Crystal record: CaBiO2I (Cmcm)

The starting structure is a calculated one from the Alexandria database (agm002169272).

Method
Our DFT code relaxed the cell in HSE06, with our DFT code's soft PAW datasets, plane waves to 420 eV, Gaussian smearing of 0.02 eV, and energies, forces and stresses corrected to twice the k-points along each axis by r2SCAN's change. That geometry also served for rSCAN (VASP). A copy was also relaxed with r2SCAN (our DFT code) and the machine-learned potential MACE-MPA-0.

Computing times, on virtual CPUs of a shared AMD EPYC server
Method | k-points | One run
HSE06 (our DFT code) | 4×4×4 | 78 s on 2 CPUs
r2SCAN (our DFT code) | 5×5×4 | 75 s on 1 CPU
rSCAN (VASP) | 5×5×4 | not given
MS1 (VASP) | 5×5×4 | not given
DD-r2SCANH (VASP) | 3×3×2 | not given
MACE-MPA-0 | n/a | under 1 s on 1 CPU
One run is the wall time to compute the 10-atom cell from scratch, at fixed geometry with those k-points, plus any analysis of its bands, orbitals and charges, which differs between methods. One run of DD-r2SCANH (VASP) leaves out the run for its permittivity. Semilocal runs correct the energies, forces and stresses of HSE06 (our DFT code) for a coarse k-mesh, and a single run's time leaves them out.

Spin-orbit coupling is left out of the properties listed below, though the crystal holds Bi and I. The formation energy's elemental references include the I2 molecule.

Structure
Orthorhombic, Cmcm (No. 63), with a = 5.740 Å, b = 13.432 Å, c = 5.645 Å
O 8e (0.264, 0, 0)
Ca 4c (0, 0.0801, 3/4)
I 4c (0, 0.2423, 1/4)
Bi 4c (0, 0.5772, 1/4)

Bi has 4 I at 3.63 to 3.72 and 4 O at 2.21 Å.

Stability
At 0 K, HSE06 finds no imaginary vibration at the zone centre.

Properties
Property | Method and value
Band gap (eV) | HSE06 gives 3.78, r2SCAN gives 3.32, rSCAN gives 3.26
Formation energy (eV/atom) | HSE06 gives −1.874, r2SCAN gives −2.046, MACE-MPA-0 gives −1.995
Volume per atom (Å³) | HSE06 gives 21.76, r2SCAN gives 21.73, MACE-MPA-0 gives 22.16
Bulk modulus (GPa) | MACE-MPA-0 gives 44
Harmonic-mean electron mass (m_e) | r2SCAN gives 0.606
Shear modulus (GPa) | MACE-MPA-0 gives 16
Debye temperature from elasticity (K) | MACE-MPA-0 gives 194

In HSE06 the gap is indirect.

Experiment
A sample of this composition has been made, with a cell that fits I4/mmm (Charkin et al., 2003).